Monoclinic HfVZr2S8 from first principles

This crystal was derived from HfTiSn2S8 (C2/m; itself made from SnS2 by substitution) by replacing Sn by Zr, then replacing Ti by V.

PBE: plane-wave DFT (VASP), gave the structure
MACE-MPA-0: machine-learned potential, relaxed for itself

Computing times, on virtual CPUs of a shared server
Method | k-points | One run
PBE (VASP) | 6×6×6 | 3.3 min on 12 CPUs
MACE-MPA-0 | n/a | under 1 s on 1 CPU
One run is the wall time to compute the 12-atom cell from scratch, at fixed geometry with those k-points, plus any analysis of its bands, orbitals and charges, which differs between methods.

The density of states is a broadened average over interpolated bands, and can be 20% or more from the value at the Fermi level itself. The formation energy's elemental references include the S8 molecule. The spins were started parallel, and another order may lie lower.

The crystal is monoclinic (C2/m). Its primitive cell in POSCAR format:
HfVZr2S8
1.0
2.2576 3.6964 5.9437
2.2576 -3.6964 5.9437
3.8219 0 -5.9691
S V Zr Hf
8 1 2 1
Direct
0.2494 0.2494 0.7522
0.2339 0.7654 0.2379
0.2364 0.2364 0.2364
0.7654 0.2339 0.2379
0.7506 0.7506 0.2478
0.7661 0.2346 0.7621
0.7636 0.7636 0.7636
0.2346 0.7661 0.7621
0 0 0
0 0.5 0.5
0.5 0 0.5
0 0 0.5

At 0 K, MACE-MPA-0 finds no imaginary vibration at the zone centre.

Property | Method and value
Formation energy (eV/atom) | PBE gives −1.328, MACE-MPA-0 gives −1.308
Spin moment per atom (μB) | PBE gives 0.08
Volume per atom (Å³) | PBE gives 22.30, MACE-MPA-0 gives 22.38
Bulk modulus (GPa) | MACE-MPA-0 gives 40
Density of states within 0.4 eV of E_F (states/eV per atom) | PBE gives 0.31

It has no band gap in PBE, and the states at the Fermi level are mainly V d and S p.